Relaxed structures: BaSnO3

In BaSnO3, one Sn atom in 8 was replaced by Ca, Y or Rh. All runs used one cell of 40 atoms, in which the atoms and the lattice relaxed.

Ca substituting for Sn in BaSnO3 (Pm-3m), 1 in 8, spin-polarized, relaxed in r2SCAN:
{"group": "Pm-3m", "cell": {"a": 8.353}, "sites": [["Ba", "8g", 0.2492, 0.2492, 0.2492], ["Ca", "1a", 0, 0, 0], ["O", "6e", 0, 0, 0.2657], ["O", "6f", 0.2511, 0.5, 0.5], ["O", "12h", 0, 0.2537, 0.5], ["Sn", "1b", 0.5, 0.5, 0.5], ["Sn", "3c", 0, 0.5, 0.5], ["Sn", "3d", 0, 0, 0.5]]}

Ca substituting for Sn in BaSnO3 (Pm-3m), 1 in 8, spin-polarized, relaxed in PBEsol (doubtful):
{"group": "Pm-3m", "cell": {"a": 8.327}, "sites": [["Ba", "8g", 0.2481, 0.2481, 0.2481], ["Ca", "1a", 0, 0, 0], ["O", "6e", 0, 0, 0.2643], ["O", "6f", 0.2512, 0.5, 0.5], ["O", "12h", 0, 0.2535, 0.5], ["Sn", "1b", 0.5, 0.5, 0.5], ["Sn", "3c", 0, 0.5, 0.5], ["Sn", "3d", 0, 0, 0.5]]}

Y substituting for Sn in BaSnO3 (Pm-3m), 1 in 8, spin-polarized, relaxed in r2SCAN:
{"group": "Pm-3m", "cell": {"a": 8.34}, "sites": [["Ba", "8g", 0.2511, 0.2511, 0.2511], ["O", "6e", 0, 0, 0.2626], ["O", "6f", 0.2512, 0.5, 0.5], ["O", "12h", 0, 0.2529, 0.5], ["Sn", "1b", 0.5, 0.5, 0.5], ["Sn", "3c", 0, 0.5, 0.5], ["Sn", "3d", 0, 0, 0.5], ["Y", "1a", 0, 0, 0]]}

Y substituting for Sn in BaSnO3 (Pm-3m), 1 in 8, spin-polarized, relaxed in PBEsol:
{"group": "Pm-3m", "cell": {"a": 8.315}, "sites": [["Ba", "8g", 0.2511, 0.2511, 0.2511], ["O", "6e", 0, 0, 0.2614], ["O", "6f", 0.2512, 0.5, 0.5], ["O", "12h", 0, 0.2527, 0.5], ["Sn", "1b", 0.5, 0.5, 0.5], ["Sn", "3c", 0, 0.5, 0.5], ["Sn", "3d", 0, 0, 0.5], ["Y", "1a", 0, 0, 0]]}

Rh substituting for Sn in BaSnO3 (Pm-3m), 1 in 8, spin-polarized, relaxed in r2SCAN:
{"group": "Pm-3m", "cell": {"a": 8.235}, "sites": [["Ba", "8g", 0.2473, 0.2473, 0.2473], ["O", "6e", 0, 0, 0.2467], ["O", "6f", 0.2493, 0.5, 0.5], ["O", "12h", 0, 0.2491, 0.5], ["Rh", "1a", 0, 0, 0], ["Sn", "1b", 0.5, 0.5, 0.5], ["Sn", "3c", 0, 0.5, 0.5], ["Sn", "3d", 0, 0, 0.5]]}

Rh substituting for Sn in BaSnO3 (Pm-3m), 1 in 8, spin-polarized, relaxed in PBEsol:
{"group": "Pm-3m", "cell": {"a": 8.21}, "sites": [["Ba", "8g", 0.2469, 0.2469, 0.2469], ["O", "6e", 0, 0, 0.2456], ["O", "6f", 0.2493, 0.5, 0.5], ["O", "12h", 0, 0.2491, 0.5], ["Rh", "1a", 0, 0, 0], ["Sn", "1b", 0.5, 0.5, 0.5], ["Sn", "3c", 0, 0.5, 0.5], ["Sn", "3d", 0, 0, 0.5]]}
